Computed properties of Hg5BeSe2Te4 (P3m1)

This crystal was derived from Cd5ZnSe2Te4 (P3m1; itself made from CdTe by substitution) by replacing Cd by Hg, then replacing Zn by Be.

Our DFT code relaxed the cell in r2SCAN, with our DFT code's soft PAW datasets, plane waves to 500 eV, Gaussian smearing of 0.1 eV. A copy was also relaxed with PBEsol (our DFT code) and the machine-learned potential MACE-MPA-0.

Computing times, on virtual CPUs of a shared AMD EPYC server
Method | k-points | One run
r2SCAN (our DFT code) | 9×9×2 | 2.5 min on 2 CPUs
r2SCAN (GPAW) | 9×9×2 | not given
PBEsol (our DFT code) | 9×9×2 | 1.7 min on 1 CPU
r2SCAN+rVV10 (our DFT code) | 9×9×2 | 58 s on 2 CPUs
HSE06 (our DFT code) | 9×9×2 | 62 s on 16 CPUs
MACE-MPA-0 | n/a | under 1 s on 1 CPU
One run is the wall time to compute the 12-atom cell from scratch, at fixed geometry with those k-points, plus any analysis of its bands, orbitals and charges, which differs between methods.

data_Hg5BeSe2Te4
_symmetry_space_group_name_H-M 'P3m1'
_symmetry_Int_Tables_number 156
_cell_length_a 4.446
_cell_length_b 4.446
_cell_length_c 21.956
_cell_angle_alpha 90
_cell_angle_beta 90
_cell_angle_gamma 120
loop_
_atom_site_label
_atom_site_fract_x
_atom_site_fract_y
_atom_site_fract_z
Be1 0.6667 0.3333 0.334
Se1 0 0 0.134
Se2 0 0 0.6151
Hg1 0 0 0.0135
Hg2 0.3333 0.6667 0.1748
Hg3 0 0 0.4947
Hg4 0.3333 0.6667 0.6549
Hg5 0.6667 0.3333 0.835
Te1 0.3333 0.6667 0.3037
Te2 0.6667 0.3333 0.4443
Te3 0.3333 0.6667 0.7835
Te4 0.6667 0.3333 0.9624

Be has 4 Te at 2.42 to 2.65 Å.

Property | Method and value
Formation energy (eV/atom) | r2SCAN gives −0.213, PBEsol gives −0.155, MACE-MPA-0 gives −0.177
Volume per atom (Å³) | r2SCAN gives 31.32, PBEsol gives 30.47, MACE-MPA-0 gives 32.54
Bulk modulus (GPa) | MACE-MPA-0 gives 39

It has no band gap in r2SCAN. It has none in HSE06 either.

At 0 K, MACE-MPA-0 finds no imaginary vibration in a supercell of 48 atoms.